Relaxed structures: Co4Ag3Al

In Co4Ag3Al, the spins of the Co atoms were started parallel, alternating in sign from one plane of Co to the next, or absent. Indices refer to the conventional cell of the ordered crystal (Cm). The atoms, the lattice and the sizes of the moments relaxed in each state.

Co4Ag3Al (Cm), spins ferromagnetic, relaxed in r2SCAN (VASP):
{"group": "Cm", "cell": {"a": 9.246, "b": 2.866, "c": 8.843, "beta": 109.48}, "sites": [["Ag", "2a", 0.0067, 0.5, 0.7541], ["Ag", "2a", 0.2299, 0.5, 0.6087], ["Ag", "2a", 0.2831, 0, 0.9049], ["Al", "2a", 0.2217, 0, 0.3551], ["Co", "2a", 0.0456, 0, 0.0436], ["Co", "2a", 0.2593, 0.5, 0.1487], ["Co", "2a", 0.4673, 0.5, 0.4482], ["Co", "2a", 0.4864, 0, 0.2368]]}

Co4Ag3Al (Cm), spins ferromagnetic, relaxed in PBEsol (VASP):
{"group": "Cm", "cell": {"a": 8.991, "b": 2.749, "c": 8.915, "beta": 107.15}, "sites": [["Ag", "2a", 0.0031, 0.5, 0.7513], ["Ag", "2a", 0.2298, 0.5, 0.6106], ["Ag", "2a", 0.2791, 0, 0.9068], ["Al", "2a", 0.2269, 0, 0.3601], ["Co", "2a", 0.0422, 0, 0.0367], ["Co", "2a", 0.2615, 0.5, 0.1539], ["Co", "2a", 0.4675, 0.5, 0.448], ["Co", "2a", 0.4898, 0, 0.2326]]}

Co4Ag3Al (Cm), no spin, relaxed in r2SCAN (VASP):
{"group": "Cm", "cell": {"a": 8.95, "b": 2.72, "c": 9.073, "beta": 107.26}, "sites": [["Ag", "2a", 0.0017, 0.5, 0.7531], ["Ag", "2a", 0.2241, 0.5, 0.6094], ["Ag", "2a", 0.2825, 0, 0.9141], ["Al", "2a", 0.2247, 0, 0.3621], ["Co", "2a", 0.0478, 0, 0.0366], ["Co", "2a", 0.2629, 0.5, 0.1634], ["Co", "2a", 0.4617, 0.5, 0.4361], ["Co", "2a", 0.4945, 0, 0.2252]]}

Co4Ag3Al (Cm), no spin, relaxed in PBEsol (VASP):
{"group": "Cm", "cell": {"a": 8.99, "b": 2.701, "c": 8.947, "beta": 108.12}, "sites": [["Ag", "2a", 0.0008, 0.5, 0.7507], ["Ag", "2a", 0.224, 0.5, 0.6128], ["Ag", "2a", 0.2826, 0, 0.9135], ["Al", "2a", 0.2247, 0, 0.3648], ["Co", "2a", 0.0481, 0, 0.0327], ["Co", "2a", 0.2632, 0.5, 0.1632], ["Co", "2a", 0.4631, 0.5, 0.4389], ["Co", "2a", 0.4935, 0, 0.2235]]}
